Relaxed structures: TiO2

In TiO2, every Ti atom was replaced by Si or Ge. Each began in the structure of TiO2, and the atoms and the lattice relaxed within its symmetry.

TiO2 (P21/c), relaxed in HSE06 (our DFT code):
{"group": "P2_1/c", "cell": {"a": 4.796, "b": 4.848, "c": 5.025, "beta": 100.03}, "sites": [["O", "4e", 0.0511, 0.7418, 0.5393], ["O", "4e", 0.4373, 0.1794, 0.6452], ["Ti", "4e", 0.2241, 0.0554, 0.2854]]}

TiO2 (P21/c), relaxed in optB86b-vdW+U (VASP):
{"group": "P2_1/c", "cell": {"a": 4.861, "b": 4.941, "c": 5.052, "beta": 99.72}, "sites": [["O", "4e", 0.0578, 0.741, 0.5212], ["O", "4e", 0.4297, 0.1645, 0.6591], ["Ti", "4e", 0.2222, 0.047, 0.2931]]}

TiO2 (P21/c), relaxed in r2SCAN+D3(BJ) (our DFT code):
{"group": "P2_1/c", "cell": {"a": 4.783, "b": 4.858, "c": 5.013, "beta": 99.78}, "sites": [["O", "4e", 0.0556, 0.7418, 0.5328], ["O", "4e", 0.4349, 0.1744, 0.6512], ["Ti", "4e", 0.2222, 0.0536, 0.2864]]}

SiO2 (Pbcn), relaxed in HSE06 (our DFT code):
{"group": "Pbcn", "cell": {"a": 4.067, "b": 5.017, "c": 4.473}, "sites": [["O", "8d", 0.2309, 0.1179, 0.5804], ["Si", "4c", 0, 0.1515, 0.25]]}

SiO2 (Pbcn), relaxed in optB86b-vdW+U (VASP):
{"group": "Pbcn", "cell": {"a": 4.094, "b": 5.064, "c": 4.517}, "sites": [["O", "8d", 0.2317, 0.3828, 0.4198], ["Si", "4c", 0, 0.3472, 0.75]]}

SiO2 (Pbcn), relaxed in r2SCAN+D3(BJ) (our DFT code):
{"group": "Pbcn", "cell": {"a": 4.06, "b": 5.018, "c": 4.473}, "sites": [["O", "8d", 0.2315, 0.3822, 0.4195], ["Si", "4c", 0, 0.3481, 0.75]]}

GeO2 (Pbcn), relaxed in r2SCAN+D3(BJ) (our DFT code):
{"group": "Pbcn", "cell": {"a": 4.299, "b": 5.313, "c": 4.761}, "sites": [["Ge", "4c", 0, 0.3421, 0.75], ["O", "8d", 0.2323, 0.3869, 0.4206]]}

GeO2 (P21/c), held on the lattice of TiO2, relaxed in HSE06 (our DFT code):
{"group": "P2_1/c", "cell": {"a": 4.796, "b": 4.849, "c": 5.025, "beta": 100.06}, "sites": [["Ge", "4e", 0.2364, 0.0624, 0.293], ["O", "4e", 0.0574, 0.7278, 0.6284], ["O", "4e", 0.4213, 0.1819, 0.6226]]}

GeO2 (P21/c), held on the lattice of TiO2, relaxed in PBEsol (our DFT code):
{"group": "P2_1/c", "cell": {"a": 4.78, "b": 4.861, "c": 5.002, "beta": 100.05}, "sites": [["Ge", "4e", 0.2368, 0.0514, 0.2939], ["O", "4e", 0.0539, 0.7368, 0.6053], ["O", "4e", 0.4278, 0.1844, 0.6261]]}

GeO2 (P21/c), held on the lattice of TiO2, relaxed in optB86b-vdW+U (VASP):
{"group": "P2_1/c", "cell": {"a": 4.861, "b": 4.94, "c": 5.052, "beta": 99.72}, "sites": [["Ge", "4e", 0.2371, 0.0449, 0.2979], ["O", "4e", 0.0558, 0.7418, 0.5999], ["O", "4e", 0.4272, 0.186, 0.6275]]}

GeO2 (P21/c), held on the lattice of TiO2, relaxed in r2SCAN+D3(BJ) (our DFT code):
{"group": "P2_1/c", "cell": {"a": 4.783, "b": 4.858, "c": 5.013, "beta": 99.78}, "sites": [["Ge", "4e", 0.2376, 0.0557, 0.295], ["O", "4e", 0.0569, 0.7331, 0.6211], ["O", "4e", 0.4241, 0.1843, 0.6239]]}
